Relaxed structures: MoPt2

The outermost plane of Pt on both faces of a (001) film of MoPt2 was replaced by Ni, Pd or Au. The film has 9 atoms in its cell. They relaxed, at the in-plane lattice that an earlier step gave it.

A (001) film of MoPt2, about 12 Å thick, relaxed in PBEsol (Quantum ESPRESSO):
9
Lattice="3.9318 0 0 0 2.7459 0 0 0 23.9612" pbc="T T F"
Pt 0 0 6.565
Mo 1.966 1.373 7.852
Pt 0 0 9.238
Pt 1.966 1.373 10.635
Mo 0 0 11.981
Pt 1.966 1.373 13.326
Pt 0 0 14.723
Mo 1.966 1.373 16.109
Pt 0 0 17.397

A (001) film of MoPt2, about 12 Å thick, relaxed in r2SCAN (VASP):
9
Lattice="3.9318 0 0 0 2.7459 0 0 0 23.9612" pbc="T T F"
Pt 0 0 6.496
Mo 1.966 1.373 7.803
Pt 0 0 9.202
Pt 1.966 1.373 10.622
Mo 0 0 11.981
Pt 1.966 1.373 13.339
Pt 0 0 14.759
Mo 1.966 1.373 16.158
Pt 0 0 17.465

A (001) film of MoPt2, about 12 Å thick, with Ni for the outermost Pt, relaxed in PBEsol (Quantum ESPRESSO):
9
Lattice="3.9318 0 0 0 2.7459 0 0 0 23.8414" pbc="T T F"
Ni 0 0 6.655
Mo 1.966 1.373 7.803
Pt 0 0 9.148
Pt 1.966 1.373 10.574
Mo 0 0 11.921
Pt 1.966 1.373 13.267
Pt 0 0 14.694
Mo 1.966 1.373 16.039
Ni 0 0 17.186

A (001) film of MoPt2, about 12 Å thick, with Pd for the outermost Pt, relaxed in PBEsol (Quantum ESPRESSO):
9
Lattice="3.9318 0 0 0 2.7459 0 0 0 23.8414" pbc="T T F"
Pd 0 0 6.474
Mo 1.966 1.373 7.847
Pt 0 0 9.145
Pt 1.966 1.373 10.575
Mo 0 0 11.921
Pt 1.966 1.373 13.267
Pt 0 0 14.697
Mo 1.966 1.373 15.995
Pd 0 0 17.368

A (001) film of MoPt2, about 12 Å thick, with Au for the outermost Pt, relaxed in PBEsol (Quantum ESPRESSO):
9
Lattice="3.9318 0 0 0 2.7459 0 0 0 23.8414" pbc="T T F"
Au 0 0 6.335
Mo 1.966 1.373 7.855
Pt 0 0 9.138
Pt 1.966 1.373 10.571
Mo 0 0 11.921
Pt 1.966 1.373 13.271
Pt 0 0 14.703
Mo 1.966 1.373 15.987
Au 0 0 17.506

A (001) film of MoPt2, about 12 Å thick, with Au for the outermost Pt, relaxed in r2SCAN (VASP):
9
Lattice="3.9318 0 0 0 2.7459 0 0 0 23.8414" pbc="T T F"
Au 0 0 6.227
Mo 1.966 1.373 7.805
Pt 0 0 9.094
Pt 1.966 1.373 10.556
Mo 0 0 11.921
Pt 1.966 1.373 13.286
Pt 0 0 14.748
Mo 1.966 1.373 16.036
Au 0 0 17.614
